Relaxed structures: GaS

Hydrostatic pressure was applied to GaS. The atoms and the lattice relaxed at each pressure.

GaS (R-3m), at 1 GPa, relaxed in HSE06+D3 (VASP):
{"group": "R-3m", "cell": {"a": 3.569, "c": 23.021}, "sites": [["Ga", "6c", 0, 0, 0.053], ["S", "6c", 0, 0, 0.2341]]}

GaS (R-3m), at 1 GPa, relaxed in rev-vdW-DF2 (VASP):
{"group": "R-3m", "cell": {"a": 3.592, "c": 22.771}, "sites": [["Ga", "6c", 0, 0, 0.0535], ["S", "6c", 0, 0, 0.232]]}

GaS (R-3m), at 1 GPa, relaxed in r2SCAN+D3(BJ) (VASP):
{"group": "R-3m", "cell": {"a": 3.569, "c": 22.751}, "sites": [["Ga", "6c", 0, 0, 0.0532], ["S", "6c", 0, 0, 0.2332]]}

GaS (R-3m), at 2 GPa, relaxed in HSE06+D3 (VASP):
{"group": "R-3m", "cell": {"a": 3.552, "c": 22.63}, "sites": [["Ga", "6c", 0, 0, 0.0537], ["S", "6c", 0, 0, 0.2324]]}

GaS (R-3m), at 2 GPa, relaxed in rev-vdW-DF2 (VASP):
{"group": "R-3m", "cell": {"a": 3.574, "c": 22.488}, "sites": [["Ga", "6c", 0, 0, 0.054], ["S", "6c", 0, 0, 0.2307]]}

GaS (R-3m), at 2 GPa, relaxed in r2SCAN+D3(BJ) (VASP):
{"group": "R-3m", "cell": {"a": 3.552, "c": 22.493}, "sites": [["Ga", "6c", 0, 0, 0.0536], ["S", "6c", 0, 0, 0.2321]]}

GaS (R-3m), at 4 GPa, relaxed in HSE06+D3 (VASP):
{"group": "R-3m", "cell": {"a": 3.516, "c": 22.108}, "sites": [["Ga", "6c", 0, 0, 0.0545], ["S", "6c", 0, 0, 0.2302]]}

GaS (R-3m), at 4 GPa, relaxed in rev-vdW-DF2 (VASP):
{"group": "R-3m", "cell": {"a": 3.54, "c": 22.083}, "sites": [["Ga", "6c", 0, 0, 0.0546], ["S", "6c", 0, 0, 0.229]]}

GaS (R-3m), at 4 GPa, relaxed in r2SCAN+D3(BJ) (VASP):
{"group": "R-3m", "cell": {"a": 3.523, "c": 22.046}, "sites": [["Ga", "6c", 0, 0, 0.0544], ["S", "6c", 0, 0, 0.2302]]}
